Relaxed structures: Hf2Zr2NbN5

Hydrostatic pressure was applied to Hf2Zr2NbN5. The atoms and the lattice relaxed at each pressure.

Hf2Zr2NbN5 (I4/mmm), at 2.5 GPa, relaxed in PBE (VASP):
{"group": "I4/mmm", "cell": {"a": 3.192, "c": 22.718}, "sites": [["Hf", "4e", 0, 0, 0.0965], ["N", "2a", 0, 0, 0], ["N", "4e", 0, 0, 0.1964], ["N", "4e", 0, 0, 0.4002], ["Nb", "2b", 0, 0, 0.5], ["Zr", "4e", 0, 0, 0.2991]]}

Hf2Zr2NbN5 (I4/mmm), at 5 GPa, relaxed in PBE (VASP):
{"group": "I4/mmm", "cell": {"a": 3.184, "c": 22.644}, "sites": [["Hf", "4e", 0, 0, 0.0965], ["N", "2a", 0, 0, 0], ["N", "4e", 0, 0, 0.1965], ["N", "4e", 0, 0, 0.4001], ["Nb", "2b", 0, 0, 0.5], ["Zr", "4e", 0, 0, 0.2991]]}

Hf2Zr2NbN5 (I4/mmm), at 10 GPa, relaxed in PBE (VASP):
{"group": "I4/mmm", "cell": {"a": 3.166, "c": 22.512}, "sites": [["Hf", "4e", 0, 0, 0.0967], ["N", "2a", 0, 0, 0], ["N", "4e", 0, 0, 0.1965], ["N", "4e", 0, 0, 0.4001], ["Nb", "2b", 0, 0, 0.5], ["Zr", "4e", 0, 0, 0.2991]]}
